Relaxed structures: GdSH

Hydrostatic pressure was applied to GdSH. The atoms and the lattice relaxed at each pressure.

GdSH (P4/nmm), spin-polarized, relaxed in BEEF-vdW (VASP):
{"group": "P4/nmm", "origin": 2, "cell": {"a": 3.835, "c": 6.622}, "sites": [["Gd", "2c", 0.25, 0.25, 0.7829], ["H", "2a", 0.25, 0.75, 0], ["S", "2c", 0.25, 0.25, 0.3415]]}

GdSH (P4/nmm), at 2 GPa, spin-polarized, relaxed in PBEsol (VASP):
{"group": "P4/nmm", "origin": 2, "cell": {"a": 3.751, "c": 6.343}, "sites": [["Gd", "2c", 0.25, 0.25, 0.7863], ["H", "2a", 0.25, 0.75, 0], ["S", "2c", 0.25, 0.25, 0.3393]]}

GdSH (P4/nmm), at 2 GPa, spin-polarized, relaxed in BEEF-vdW (VASP):
{"group": "P4/nmm", "origin": 2, "cell": {"a": 3.813, "c": 6.536}, "sites": [["Gd", "2c", 0.25, 0.25, 0.7842], ["H", "2a", 0.25, 0.75, 0], ["S", "2c", 0.25, 0.25, 0.3411]]}

GdSH (P4/nmm), at 2 GPa, spin-polarized, relaxed in r2SCAN (VASP):
{"group": "P4/nmm", "origin": 2, "cell": {"a": 3.791, "c": 6.488}, "sites": [["Gd", "2c", 0.25, 0.25, 0.7845], ["H", "2a", 0.25, 0.75, 0], ["S", "2c", 0.25, 0.25, 0.3409]]}

GdSH (P4/nmm), at 4 GPa, spin-polarized, relaxed in PBEsol (VASP):
{"group": "P4/nmm", "origin": 2, "cell": {"a": 3.734, "c": 6.275}, "sites": [["Gd", "2c", 0.25, 0.25, 0.7873], ["H", "2a", 0.25, 0.75, 0], ["S", "2c", 0.25, 0.25, 0.3388]]}

GdSH (P4/nmm), at 4 GPa, spin-polarized, relaxed in BEEF-vdW (VASP):
{"group": "P4/nmm", "origin": 2, "cell": {"a": 3.793, "c": 6.457}, "sites": [["Gd", "2c", 0.25, 0.25, 0.7854], ["H", "2a", 0.25, 0.75, 0], ["S", "2c", 0.25, 0.25, 0.3406]]}

GdSH (P4/nmm), at 4 GPa, spin-polarized, relaxed in r2SCAN (VASP):
{"group": "P4/nmm", "origin": 2, "cell": {"a": 3.774, "c": 6.412}, "sites": [["Gd", "2c", 0.25, 0.25, 0.7857], ["H", "2a", 0.25, 0.75, 0], ["S", "2c", 0.25, 0.25, 0.3403]]}

GdSH (P4/nmm), at 6 GPa, spin-polarized, relaxed in PBEsol (VASP):
{"group": "P4/nmm", "origin": 2, "cell": {"a": 3.718, "c": 6.212}, "sites": [["Gd", "2c", 0.25, 0.25, 0.7882], ["H", "2a", 0.25, 0.75, 0], ["S", "2c", 0.25, 0.25, 0.3382]]}

GdSH (P4/nmm), at 6 GPa, spin-polarized, relaxed in BEEF-vdW (VASP):
{"group": "P4/nmm", "origin": 2, "cell": {"a": 3.775, "c": 6.385}, "sites": [["Gd", "2c", 0.25, 0.25, 0.7864], ["H", "2a", 0.25, 0.75, 0], ["S", "2c", 0.25, 0.25, 0.3401]]}

GdSH (P4/nmm), at 6 GPa, spin-polarized, relaxed in r2SCAN (VASP):
{"group": "P4/nmm", "origin": 2, "cell": {"a": 3.757, "c": 6.348}, "sites": [["Gd", "2c", 0.25, 0.25, 0.7867], ["H", "2a", 0.25, 0.75, 0], ["S", "2c", 0.25, 0.25, 0.34]]}
